Relaxed structures: Cd5Se3Te2

A uniaxial stress strained Cd5Se3Te2 along [0001]. Positive strain is tensile. Indices refer to the conventional cell of the ordered crystal (R3m). On the cubic axes of the simpler crystal in which Se and Te aren't told apart, [0001] is of the type <111>. The atoms and the rest of the lattice relaxed, so that the only stress is the imposed one.

Cd5Se3Te2 (R3m), relaxed in N12 (VASP):
{"group": "R3m", "cell": {"a": 4.438, "c": 54.329}, "sites": [["Cd", "3a", 0, 0, 0.0015], ["Cd", "3a", 0, 0, 0.2001], ["Cd", "3a", 0, 0, 0.3982], ["Cd", "3a", 0, 0, 0.5972], ["Cd", "3a", 0, 0, 0.8031], ["Se", "3a", 0, 0, 0.0501], ["Se", "3a", 0, 0, 0.2489], ["Se", "3a", 0, 0, 0.8518], ["Te", "3a", 0, 0, 0.4501], ["Te", "3a", 0, 0, 0.6489]]}

Cd5Se3Te2 (R3m), relaxed in r2SCAN+D3(BJ) (our DFT code):
{"group": "R3m", "cell": {"a": 4.432, "c": 54.283}, "sites": [["Cd", "3a", 0, 0, 0.0018], ["Cd", "3a", 0, 0, 0.1999], ["Cd", "3a", 0, 0, 0.3984], ["Cd", "3a", 0, 0, 0.5967], ["Cd", "3a", 0, 0, 0.8035], ["Se", "3a", 0, 0, 0.0503], ["Se", "3a", 0, 0, 0.2486], ["Se", "3a", 0, 0, 0.852], ["Te", "3a", 0, 0, 0.4503], ["Te", "3a", 0, 0, 0.6486]]}

Cd5Se3Te2 (R3m), -1.5% uniaxial strain along [0001], relaxed in HSE06 (our DFT code):
{"group": "R3m", "cell": {"a": 4.482, "c": 53.882}, "sites": [["Cd", "3a", 0, 0, 0.0015], ["Cd", "3a", 0, 0, 0.1997], ["Cd", "3a", 0, 0, 0.3981], ["Cd", "3a", 0, 0, 0.5965], ["Cd", "3a", 0, 0, 0.8031], ["Se", "3a", 0, 0, 0.0505], ["Se", "3a", 0, 0, 0.2489], ["Se", "3a", 0, 0, 0.8522], ["Te", "3a", 0, 0, 0.4505], ["Te", "3a", 0, 0, 0.6489]]}

Cd5Se3Te2 (R3m), -1.5% uniaxial strain along [0001], relaxed in PBEsol (our DFT code):
{"group": "R3m", "cell": {"a": 4.437, "c": 53.276}, "sites": [["Cd", "3a", 0, 0, 0.1968], ["Cd", "3a", 0, 0, 0.4036], ["Cd", "3a", 0, 0, 0.6019], ["Cd", "3a", 0, 0, 0.8004], ["Cd", "3a", 0, 0, 0.9985], ["Se", "3a", 0, 0, 0.1477], ["Se", "3a", 0, 0, 0.751], ["Se", "3a", 0, 0, 0.9494], ["Te", "3a", 0, 0, 0.3511], ["Te", "3a", 0, 0, 0.5495]]}

Cd5Se3Te2 (R3m), -1.5% uniaxial strain along [0001], relaxed in r2SCAN (our DFT code):
{"group": "R3m", "cell": {"a": 4.478, "c": 53.779}, "sites": [["Cd", "3a", 0, 0, 0.1968], ["Cd", "3a", 0, 0, 0.4036], ["Cd", "3a", 0, 0, 0.6019], ["Cd", "3a", 0, 0, 0.8004], ["Cd", "3a", 0, 0, 0.9985], ["Se", "3a", 0, 0, 0.1477], ["Se", "3a", 0, 0, 0.7511], ["Se", "3a", 0, 0, 0.9494], ["Te", "3a", 0, 0, 0.3511], ["Te", "3a", 0, 0, 0.5494]]}

Cd5Se3Te2 (R3m), -1.5% uniaxial strain along [0001], relaxed in N12 (VASP):
{"group": "R3m", "cell": {"a": 4.458, "c": 53.512}, "sites": [["Cd", "3a", 0, 0, 0.0013], ["Cd", "3a", 0, 0, 0.1999], ["Cd", "3a", 0, 0, 0.398], ["Cd", "3a", 0, 0, 0.5968], ["Cd", "3a", 0, 0, 0.8029], ["Se", "3a", 0, 0, 0.0504], ["Se", "3a", 0, 0, 0.2492], ["Se", "3a", 0, 0, 0.8521], ["Te", "3a", 0, 0, 0.4504], ["Te", "3a", 0, 0, 0.6491]]}

Cd5Se3Te2 (R3m), -0.75% uniaxial strain along [0001], relaxed in HSE06 (our DFT code):
{"group": "R3m", "cell": {"a": 4.472, "c": 54.292}, "sites": [["Cd", "3a", 0, 0, 0.1968], ["Cd", "3a", 0, 0, 0.4033], ["Cd", "3a", 0, 0, 0.6017], ["Cd", "3a", 0, 0, 0.8002], ["Cd", "3a", 0, 0, 0.9984], ["Se", "3a", 0, 0, 0.148], ["Se", "3a", 0, 0, 0.7512], ["Se", "3a", 0, 0, 0.9496], ["Te", "3a", 0, 0, 0.3512], ["Te", "3a", 0, 0, 0.5496]]}

Cd5Se3Te2 (R3m), -0.75% uniaxial strain along [0001], relaxed in PBEsol (our DFT code):
{"group": "R3m", "cell": {"a": 4.427, "c": 53.682}, "sites": [["Cd", "3a", 0, 0, 0.0016], ["Cd", "3a", 0, 0, 0.1997], ["Cd", "3a", 0, 0, 0.3982], ["Cd", "3a", 0, 0, 0.5966], ["Cd", "3a", 0, 0, 0.8033], ["Se", "3a", 0, 0, 0.0505], ["Se", "3a", 0, 0, 0.2488], ["Se", "3a", 0, 0, 0.8521], ["Te", "3a", 0, 0, 0.4504], ["Te", "3a", 0, 0, 0.6488]]}

Cd5Se3Te2 (R3m), -0.75% uniaxial strain along [0001], relaxed in r2SCAN (our DFT code):
{"group": "R3m", "cell": {"a": 4.468, "c": 54.188}, "sites": [["Cd", "3a", 0, 0, 0.1967], ["Cd", "3a", 0, 0, 0.4035], ["Cd", "3a", 0, 0, 0.6018], ["Cd", "3a", 0, 0, 0.8003], ["Cd", "3a", 0, 0, 0.9984], ["Se", "3a", 0, 0, 0.1479], ["Se", "3a", 0, 0, 0.7512], ["Se", "3a", 0, 0, 0.9496], ["Te", "3a", 0, 0, 0.3513], ["Te", "3a", 0, 0, 0.5496]]}

Cd5Se3Te2 (R3m), -0.75% uniaxial strain along [0001], relaxed in N12 (VASP):
{"group": "R3m", "cell": {"a": 4.448, "c": 53.919}, "sites": [["Cd", "3a", 0, 0, 0.197], ["Cd", "3a", 0, 0, 0.403], ["Cd", "3a", 0, 0, 0.6019], ["Cd", "3a", 0, 0, 0.8], ["Cd", "3a", 0, 0, 0.9986], ["Se", "3a", 0, 0, 0.1481], ["Se", "3a", 0, 0, 0.751], ["Se", "3a", 0, 0, 0.9498], ["Te", "3a", 0, 0, 0.351], ["Te", "3a", 0, 0, 0.5498]]}

Cd5Se3Te2 (R3m), +0.75% uniaxial strain along [0001], relaxed in HSE06 (our DFT code):
{"group": "R3m", "cell": {"a": 4.453, "c": 55.112}, "sites": [["Cd", "3a", 0, 0, 0.0018], ["Cd", "3a", 0, 0, 0.2], ["Cd", "3a", 0, 0, 0.3986], ["Cd", "3a", 0, 0, 0.597], ["Cd", "3a", 0, 0, 0.8034], ["Se", "3a", 0, 0, 0.0501], ["Se", "3a", 0, 0, 0.2485], ["Se", "3a", 0, 0, 0.8517], ["Te", "3a", 0, 0, 0.4502], ["Te", "3a", 0, 0, 0.6486]]}

Cd5Se3Te2 (R3m), +0.75% uniaxial strain along [0001], relaxed in PBEsol (our DFT code):
{"group": "R3m", "cell": {"a": 4.407, "c": 54.493}, "sites": [["Cd", "3a", 0, 0, 0.0019], ["Cd", "3a", 0, 0, 0.2], ["Cd", "3a", 0, 0, 0.3985], ["Cd", "3a", 0, 0, 0.5969], ["Cd", "3a", 0, 0, 0.8035], ["Se", "3a", 0, 0, 0.0502], ["Se", "3a", 0, 0, 0.2486], ["Se", "3a", 0, 0, 0.8518], ["Te", "3a", 0, 0, 0.4502], ["Te", "3a", 0, 0, 0.6485]]}

Cd5Se3Te2 (R3m), +0.75% uniaxial strain along [0001], relaxed in r2SCAN (our DFT code):
{"group": "R3m", "cell": {"a": 4.448, "c": 55.007}, "sites": [["Cd", "3a", 0, 0, 0.1965], ["Cd", "3a", 0, 0, 0.4031], ["Cd", "3a", 0, 0, 0.6015], ["Cd", "3a", 0, 0, 0.8], ["Cd", "3a", 0, 0, 0.9981], ["Se", "3a", 0, 0, 0.1482], ["Se", "3a", 0, 0, 0.7515], ["Se", "3a", 0, 0, 0.9498], ["Te", "3a", 0, 0, 0.3515], ["Te", "3a", 0, 0, 0.5498]]}

Cd5Se3Te2 (R3m), +0.75% uniaxial strain along [0001], relaxed in N12 (VASP):
{"group": "R3m", "cell": {"a": 4.429, "c": 54.734}, "sites": [["Cd", "3a", 0, 0, 0.0017], ["Cd", "3a", 0, 0, 0.2002], ["Cd", "3a", 0, 0, 0.3984], ["Cd", "3a", 0, 0, 0.5973], ["Cd", "3a", 0, 0, 0.8032], ["Se", "3a", 0, 0, 0.0499], ["Se", "3a", 0, 0, 0.2488], ["Se", "3a", 0, 0, 0.8517], ["Te", "3a", 0, 0, 0.45], ["Te", "3a", 0, 0, 0.6488]]}

Cd5Se3Te2 (R3m), +1.5% uniaxial strain along [0001], relaxed in HSE06 (our DFT code):
{"group": "R3m", "cell": {"a": 4.443, "c": 55.523}, "sites": [["Cd", "3a", 0, 0, 0.1965], ["Cd", "3a", 0, 0, 0.4029], ["Cd", "3a", 0, 0, 0.6013], ["Cd", "3a", 0, 0, 0.7998], ["Cd", "3a", 0, 0, 0.9981], ["Se", "3a", 0, 0, 0.1484], ["Se", "3a", 0, 0, 0.7516], ["Se", "3a", 0, 0, 0.95], ["Te", "3a", 0, 0, 0.3515], ["Te", "3a", 0, 0, 0.5499]]}

Cd5Se3Te2 (R3m), +1.5% uniaxial strain along [0001], relaxed in PBEsol (our DFT code):
{"group": "R3m", "cell": {"a": 4.397, "c": 54.899}, "sites": [["Cd", "3a", 0, 0, 0.002], ["Cd", "3a", 0, 0, 0.2001], ["Cd", "3a", 0, 0, 0.3987], ["Cd", "3a", 0, 0, 0.5971], ["Cd", "3a", 0, 0, 0.8036], ["Se", "3a", 0, 0, 0.05], ["Se", "3a", 0, 0, 0.2484], ["Se", "3a", 0, 0, 0.8516], ["Te", "3a", 0, 0, 0.45], ["Te", "3a", 0, 0, 0.6484]]}

Cd5Se3Te2 (R3m), +1.5% uniaxial strain along [0001], relaxed in r2SCAN (our DFT code):
{"group": "R3m", "cell": {"a": 4.438, "c": 55.417}, "sites": [["Cd", "3a", 0, 0, 0.1964], ["Cd", "3a", 0, 0, 0.403], ["Cd", "3a", 0, 0, 0.6013], ["Cd", "3a", 0, 0, 0.7999], ["Cd", "3a", 0, 0, 0.998], ["Se", "3a", 0, 0, 0.1483], ["Se", "3a", 0, 0, 0.7516], ["Se", "3a", 0, 0, 0.95], ["Te", "3a", 0, 0, 0.3516], ["Te", "3a", 0, 0, 0.5499]]}

Cd5Se3Te2 (R3m), +1.5% uniaxial strain along [0001], relaxed in N12 (VASP):
{"group": "R3m", "cell": {"a": 4.419, "c": 55.142}, "sites": [["Cd", "3a", 0, 0, 0.0018], ["Cd", "3a", 0, 0, 0.2003], ["Cd", "3a", 0, 0, 0.3985], ["Cd", "3a", 0, 0, 0.5974], ["Cd", "3a", 0, 0, 0.8034], ["Se", "3a", 0, 0, 0.0498], ["Se", "3a", 0, 0, 0.2487], ["Se", "3a", 0, 0, 0.8515], ["Te", "3a", 0, 0, 0.45], ["Te", "3a", 0, 0, 0.6487]]}

Cd5Se3Te2 (R3m), +1.5% uniaxial strain along [0001], relaxed in r2SCAN+D3(BJ) (our DFT code):
{"group": "R3m", "cell": {"a": 4.412, "c": 55.1}, "sites": [["Cd", "3a", 0, 0, 0.1963], ["Cd", "3a", 0, 0, 0.403], ["Cd", "3a", 0, 0, 0.6014], ["Cd", "3a", 0, 0, 0.7999], ["Cd", "3a", 0, 0, 0.998], ["Se", "3a", 0, 0, 0.1483], ["Se", "3a", 0, 0, 0.7516], ["Se", "3a", 0, 0, 0.95], ["Te", "3a", 0, 0, 0.3516], ["Te", "3a", 0, 0, 0.55]]}

Cd5Se3Te2 (R3m), +1.5% uniaxial strain along [0001], other dimensions held, relaxed in HSE06 (our DFT code):
{"group": "R3m", "cell": {"a": 4.463, "c": 55.523}, "sites": [["Cd", "3a", 0, 0, 0.0019], ["Cd", "3a", 0, 0, 0.2001], ["Cd", "3a", 0, 0, 0.3986], ["Cd", "3a", 0, 0, 0.5971], ["Cd", "3a", 0, 0, 0.8035], ["Se", "3a", 0, 0, 0.05], ["Se", "3a", 0, 0, 0.2485], ["Se", "3a", 0, 0, 0.8516], ["Te", "3a", 0, 0, 0.4502], ["Te", "3a", 0, 0, 0.6486]]}

Cd5Se3Te2 (R3m), +1.5% uniaxial strain along [0001], other dimensions held, relaxed in PBEsol (our DFT code):
{"group": "R3m", "cell": {"a": 4.417, "c": 54.899}, "sites": [["Cd", "3a", 0, 0, 0.1965], ["Cd", "3a", 0, 0, 0.403], ["Cd", "3a", 0, 0, 0.6014], ["Cd", "3a", 0, 0, 0.7999], ["Cd", "3a", 0, 0, 0.9981], ["Se", "3a", 0, 0, 0.1483], ["Se", "3a", 0, 0, 0.7515], ["Se", "3a", 0, 0, 0.9499], ["Te", "3a", 0, 0, 0.3515], ["Te", "3a", 0, 0, 0.5499]]}

Cd5Se3Te2 (R3m), +1.5% uniaxial strain along [0001], other dimensions held, relaxed in r2SCAN (our DFT code):
{"group": "R3m", "cell": {"a": 4.458, "c": 55.417}, "sites": [["Cd", "3a", 0, 0, 0.0019], ["Cd", "3a", 0, 0, 0.2001], ["Cd", "3a", 0, 0, 0.3986], ["Cd", "3a", 0, 0, 0.597], ["Cd", "3a", 0, 0, 0.8035], ["Se", "3a", 0, 0, 0.0501], ["Se", "3a", 0, 0, 0.2484], ["Se", "3a", 0, 0, 0.8517], ["Te", "3a", 0, 0, 0.4502], ["Te", "3a", 0, 0, 0.6485]]}

Cd5Se3Te2 (R3m), +1.5% uniaxial strain along [0001], other dimensions held, relaxed in N12 (VASP):
{"group": "R3m", "cell": {"a": 4.438, "c": 55.142}, "sites": [["Cd", "3a", 0, 0, 0.0017], ["Cd", "3a", 0, 0, 0.2003], ["Cd", "3a", 0, 0, 0.3985], ["Cd", "3a", 0, 0, 0.5974], ["Cd", "3a", 0, 0, 0.8033], ["Se", "3a", 0, 0, 0.0498], ["Se", "3a", 0, 0, 0.2487], ["Se", "3a", 0, 0, 0.8516], ["Te", "3a", 0, 0, 0.45], ["Te", "3a", 0, 0, 0.6487]]}
